Pb2SnZn2Se5 (I4mm)

This crystal was derived from Pb2SnHg2Se5 (I4mm; itself made from Pb4SnS5 by substitution) by replacing Hg by Zn.

Structure relaxed by r2SCAN in the program VASP. Also run on that structure: the hybrid HSE06 (VASP). Relaxed separately: PBEsol (VASP) and the machine-learned potential PET-OMat-S.

Computing times, on virtual CPUs of a shared Intel Xeon server
Method | k-points | One run
r2SCAN (VASP) | 7×7×7 | 2.7 min on 8 CPUs
PBEsol (VASP) | 7×7×7 | 4.1 min on 1 CPU
TPSS (VASP) | 7×7×7 | 8.8 min on 2 CPUs
HSE12s (VASP) | 4×4×4 | 19 min on 16 CPUs
HSE06 (VASP) | 8×8×8 | 1.9 h on 16 CPUs
PET-OMat-S | n/a | under 1 s on 1 CPU
One run is the wall time to compute the 10-atom cell from scratch, at fixed geometry with those k-points, plus any analysis of its bands, orbitals and charges, which differs between methods. HSE06 (VASP) takes its exact exchange from every second k-point along each axis.

A machine-learned potential finds that this structure, once disturbed, distorts and gains at least 85 meV per atom. Spin-orbit coupling is left out of the properties listed below, though the crystal holds Pb. The density of states is a broadened average over interpolated bands, and can be 20% or more from the value at the Fermi level itself.

The crystal is tetragonal (I4mm). Its primitive cell in POSCAR format:
Pb2SnZn2Se5
1.0
0 -4.2075 0
-4.2075 0 0
2.1037 -2.1037 -14.4928
Se Sn Zn Pb
5 1 2 2
Direct
0.4798 0.5202 0.0405
0.7025 0.2975 0.595
0.1208 0.8792 0.7583
0.8993 0.1007 0.2013
0.3022 0.6978 0.3956
0.9918 0.0081 0.0163
0.3943 0.6057 0.2114
0.2053 0.7947 0.5894
0.8 0.2 0.4001
0.6039 0.3961 0.7921

Band gap (eV): r2SCAN gives 0.23, HSE06 gives 0.50, PBEsol gives 0.00
Formation energy (eV/atom): r2SCAN gives −0.471, PBEsol gives −0.369, PET-OMat-S gives −0.395
Volume per atom (Å³): r2SCAN gives 25.66, PBEsol gives 24.50, PET-OMat-S gives 26.37
Density of states at E_F (states/eV per atom): PBEsol gives 0.16

At 0 K, PET-OMat-S finds it unstable, with imaginary vibration at the zone centre (down to 113i cm⁻¹).